Relaxed structures: Co3Pt2Cu3Al8

Biaxial strain was applied to Co3Pt2Cu3Al8 in the (001) plane. Positive strain is tensile. Indices refer to the conventional cell of the ordered crystal (Pmm2). On the tetragonal axes of the simpler crystal in which Co and Cu aren't told apart, (001) is of the type {001}. The atoms and the rest of the lattice relaxed, so that the only stress is the imposed one.

Co3Pt2Cu3Al8 (Pmm2), +1.2% biaxial strain in the (001) plane, spin-polarized, relaxed in PBEsol (VASP):
{"group": "Pmm2", "cell": {"a": 2.944, "b": 5.982, "c": 11.559}, "sites": [["Al", "2g", 0, 0.2463, 0.1427], ["Al", "2g", 0, 0.2524, 0.8694], ["Al", "2g", 0, 0.2589, 0.6148], ["Al", "2g", 0, 0.2607, 0.3741], ["Co", "1c", 0.5, 0, 0.2598], ["Co", "1d", 0.5, 0.5, 0.255], ["Co", "1d", 0.5, 0.5, 0.4976], ["Cu", "1c", 0.5, 0, 0.4955], ["Cu", "1c", 0.5, 0, 0.7399], ["Cu", "1d", 0.5, 0.5, 0.7417], ["Pt", "1c", 0.5, 0, 0.0014], ["Pt", "1d", 0.5, 0.5, 0.007]]}

Co3Pt2Cu3Al8 (Pmm2), +2.4% biaxial strain in the (001) plane, spin-polarized, relaxed in PBEsol (VASP):
{"group": "Pmm2", "cell": {"a": 2.979, "b": 6.053, "c": 11.399}, "sites": [["Al", "2g", 0, 0.2471, 0.1413], ["Al", "2g", 0, 0.2504, 0.87], ["Al", "2g", 0, 0.2603, 0.6159], ["Al", "2g", 0, 0.2613, 0.3741], ["Co", "1c", 0.5, 0, 0.2592], ["Co", "1d", 0.5, 0.5, 0.254], ["Co", "1d", 0.5, 0.5, 0.4979], ["Cu", "1c", 0.5, 0, 0.496], ["Cu", "1c", 0.5, 0, 0.7398], ["Cu", "1d", 0.5, 0.5, 0.7437], ["Pt", "1c", 0.5, 0, 0.0021], ["Pt", "1d", 0.5, 0.5, 0.0046]]}
